NaLiWO4 (R3)

NaLiWO4 was built from Li2WO4 (R-3) by replacing 50% of the Li by Na in an ordered pattern.

Structure relaxed by r2SCAN in our DFT code. Also run on that structure: G0W0@r2SCAN (VASP). Relaxed separately: the machine-learned potential MACE-MPA-0.

Computing times, on virtual CPUs of a shared Intel Xeon server
Method | k-points | One run
r2SCAN (our DFT code) | 3×3×3 | 2.9 min on 2 CPUs
r2SCAN (our DFT code, second run) | 3×3×3 | 1.8 min on 2 CPUs
HSE06 (our DFT code) | 2×2×2 | 3.4 min on 2 CPUs
PBE0 (our DFT code) | 2×2×2 | 4.1 min on 2 CPUs
G0W0@r2SCAN (VASP) | 1×1×1 | not given
evGW@r2SCAN (VASP) | 1×1×1 | not given
MACE-MPA-0 | n/a | 2.3 s on 1 CPU
One run is the wall time to compute the 42-atom cell from scratch, at fixed geometry with those k-points, plus any analysis of its bands, orbitals and charges, which differs between methods.

The G0W0@r2SCAN gap is rough, as its basis and k-mesh aren't fully converged. Spin-orbit coupling is left out of the properties listed below, though the crystal holds W. A review of the runs doubts the band gap from G0W0@r2SCAN (VASP) and evGW@r2SCAN (VASP), as the k-mesh, or the interpolation on it, may be too coarse.

data_NaLiWO4
_symmetry_space_group_name_H-M 'R3'
_symmetry_Int_Tables_number 146
_cell_length_a 15.015
_cell_length_b 15.015
_cell_length_c 10.111
_cell_angle_alpha 90
_cell_angle_beta 90
_cell_angle_gamma 120
loop_
_atom_site_label
_atom_site_fract_x
_atom_site_fract_y
_atom_site_fract_z
Na1 0.1848 0.218 0.0907
Li1 0.4747 0.1269 0.2509
Na2 0.206 0.017 0.5818
Li2 0.1933 0.2144 0.4154
O1 0.4466 0.2395 0.2153
O2 0.2104 0.4352 0.0494
O3 0.2035 0.0715 0.0947
O4 0.5553 0.1253 0.1063
O5 0.6584 0.009 0.0785
O6 0.0984 0.2144 0.2795
O7 0.1368 0.1967 0.5941
O8 0.3343 0.0141 0.2445
W1 0.223 0.0266 0.2496
W2 0.4583 0.323 0.0826

At 0 K, r2SCAN finds no imaginary vibration at the zone centre.

Property | Method and value
Band gap (eV) | r2SCAN gives 5.54, G0W0@r2SCAN gives 7.16
Formation energy (eV/atom) | r2SCAN gives −2.355
Volume per atom (Å³) | r2SCAN gives 15.67, MACE-MPA-0 gives 16.74
Mean static permittivity | r2SCAN gives 4.7

In r2SCAN the gap is direct; the valence edge is mainly O p; the conduction edge is mainly Na s and O s. evGW@r2SCAN tends to overestimate gaps. The self-consistent evGW@r2SCAN in the program VASP gives a band gap of 7.90 eV.